Computed properties of TiSnTe4 (P2221)

TiSnTe4 was derived from TiSnS4 (P2221; itself made from SnS2 by substitution) by replacing S by Te.

How was it computed?
We optimised the atoms and lattice with plane-wave r2SCAN in our DFT code, keeping the symmetry. For comparison we relaxed it with PBEsol (our DFT code), the machine-learned potential PET-MAD-S 1.6 and SOGGA (VASP).

Computing times, on virtual CPUs of a shared AMD EPYC server
Method | k-points | One run
r2SCAN (our DFT code) | 4×2×4 | 1.7 min on 1 CPU
PBEsol (our DFT code) | 4×2×4 | 47 s on 1 CPU
SOGGA (VASP) | 4×2×4 | not given
HSE06 (VASP) | 2×1×2 | not given
PET-MAD-S 1.6 | n/a | under 1 s on 1 CPU
One run is the wall time to compute the 12-atom cell from scratch, at fixed geometry with those k-points, plus any analysis of its bands, orbitals and charges, which differs between methods.

An atom moved by 0.9 Å as the cell relaxed, so its bonds may not be those that it was built with. The cell's proportions changed by 49% as it relaxed. SOGGA is a GGA for solids, which keeps the gradient expansion to second order.

Where are the atoms?
The crystal is orthorhombic (P2221). Its primitive cell in POSCAR format:
TiSnTe4
1.0
6.9988 0 0
0 8.5909 0
0 0 6.2857
Te Ti Sn
8 2 2
Direct
0.8216 0.5 0
0.3599 0.7395 0.0014
0.7567 0 0
0.3599 0.2605 0.9986
0.2433 0 0.5
0.6401 0.2605 0.5014
0.1784 0.5 0.5
0.6401 0.7395 0.4986
0.5 0.5001 0.75
0.5 0.4999 0.25
0 0.2022 0.25
0 0.7978 0.75

Sn has 6 Te at 2.90 to 3.25 Å.

What does the calculation predict?
Formation energy (eV/atom): r2SCAN gives −0.366, PBEsol gives −0.323, PET-MAD-S 1.6 gives −0.382, SOGGA gives −0.321
Volume per atom (Å³): r2SCAN gives 31.49, PBEsol gives 29.57, PET-MAD-S 1.6 gives 31.14, SOGGA gives 28.84
Highest TO phonon at Γ (cm⁻¹): r2SCAN gives 275, PBEsol gives 280, PET-MAD-S 1.6 gives 266

It has no band gap in r2SCAN.

What is known of its stability?
At 0 K, r2SCAN finds a vibration that is very soft or unstable.